Crystal record: LaPtPdAl2 (P4/nmm)

The starting structure is a calculated one from the Open Quantum Materials Database.

Method
r2SCAN: meta-GGA DFT (our DFT code), gave the structure
HSE06: hybrid DFT (our DFT code), at the r2SCAN geometry
PBEsol: plane-wave DFT (our DFT code), relaxed for itself
PET-MAD-S 1.6: machine-learned potential, relaxed for itself

Computing times, on virtual CPUs of a shared Intel Xeon server
Method | k-points | One run
r2SCAN (our DFT code) | 8×8×3 | 95 s on 1 CPU
r2SCAN (VASP) | 8×8×3 | not given
PBEsol (our DFT code) | 8×8×3 | 59 s on 1 CPU
TM (VASP) | 8×8×3 | not given
r2SCAN+SOC (our DFT code) | 8×8×3 | 2.3 min on 2 CPUs
HSE06 (our DFT code) | 8×8×3 | 94 s on 6 CPUs
HSE12s (our DFT code) | 8×8×3 | 1.9 min on 6 CPUs
PET-MAD-S 1.6 | n/a | under 1 s on 1 CPU
One run is the wall time to compute the 10-atom cell from scratch, at fixed geometry with those k-points, plus any analysis of its bands, orbitals and charges, which differs between methods.

HSE06 tends to make a metal's bands too wide and its moments too large, so a GGA is often nearer to measurement. The density of states is a broadened average over interpolated bands, and can be 20% or more from the value at the Fermi level itself.

Structure
The crystal is tetragonal (P4/nmm). Its primitive cell in POSCAR format:
LaPtPdAl2
1.0
4.4193 0 0
0 4.4193 0
0 0 10.0314
Al Pd La Pt
4 2 2 2
Direct
0 0 0.5
0.5 0.5 0.5
0.5 0 0.8793
0 0.5 0.1207
0 0 0
0.5 0.5 0
0.5 0 0.249
0 0.5 0.751
0.5 0 0.6311
0 0.5 0.3689

Properties
Property | r2SCAN | HSE06 | PBEsol | PET-MAD-S 1.6
Formation energy (eV/atom) | −1.078 | n/a | −0.992 | −1.099
Volume per atom (Å³) | 19.59 | n/a | 19.16 | 19.64
Bulk modulus (GPa) | n/a | n/a | n/a | 98
Density of states at E_F (states/eV per atom) | 0.68 | 0.57 | 0.79 | n/a
Highest phonon at Γ (cm⁻¹) | n/a | n/a | 320 | 280

It has no band gap in r2SCAN. It has none in HSE06 or HSE12s either.

Stability
At 0 K, PBEsol finds almost no stiffness against one strain.